Tetragonal HgGaC4N4S4 from first principles

This crystal was derived from HgFeC4N4S4 (I-4) by replacing Fe by Ga.

Method
Structure relaxed by r2SCAN in the program VASP. Relaxed separately: PBEsol (VASP) and the machine-learned potential MACE-MPA-0.

Computing times, on virtual CPUs of a shared Intel Xeon server
Method | k-points | One run
r2SCAN (VASP) | 7×7×7 | 7.1 min on 16 CPUs
PBEsol (VASP) | 7×7×7 | 2.7 min on 6 CPUs
LAK (VASP) | 7×7×7 | 6.3 min on 8 CPUs
MS-B86bl (VASP) | 7×7×7 | 9.7 min on 12 CPUs
MACE-MPA-0 | n/a | under 1 s on 1 CPU
One run is the wall time to compute the 14-atom cell from scratch, at fixed geometry with those k-points, plus any analysis of its bands, orbitals and charges, which differs between methods.

The formation energy's elemental references include diamond-cubic C and the S8 molecule. The density of states is a broadened average over interpolated bands, and can be 20% or more from the value at the Fermi level itself.

Structure
The crystal is tetragonal (I-4). Its primitive cell in POSCAR format:
HgGaC4N4S4
1.0
-5.5425 5.5425 2.4367
5.5425 -5.5425 2.4367
5.5425 5.5425 -2.4367
C N S Ga Hg
4 4 4 1 1
Direct
0.2009 0.4211 0.3688
0.168 0.7991 0.2202
0.0523 0.832 0.6312
0.5789 0.9477 0.7798
0.019 0.3437 0.4189
0.4 0.981 0.3248
0.9248 0.6 0.5811
0.6563 0.0752 0.6752
0.4427 0.5203 0.2998
0.8571 0.5573 0.0777
0.2206 0.1429 0.7002
0.4797 0.7794 0.9223
0.75 0.25 0.5
0 0 0

Stability
At 0 K, MACE-MPA-0 finds a vibration that is very soft or unstable. In r2SCAN it is unstable against its elements.

Properties
Property | Method and value
Formation energy (eV/atom) | r2SCAN gives 0.082, PBEsol gives 0.163, MACE-MPA-0 gives 0.030
Volume per atom (Å³) | r2SCAN gives 21.39, PBEsol gives 21.59, MACE-MPA-0 gives 23.59
Density of states within 0.4 eV of E_F (states/eV per atom) | r2SCAN gives 0.19, PBEsol gives 0.19

It has no band gap in r2SCAN, and the states at the Fermi level are mainly Hg s and S p.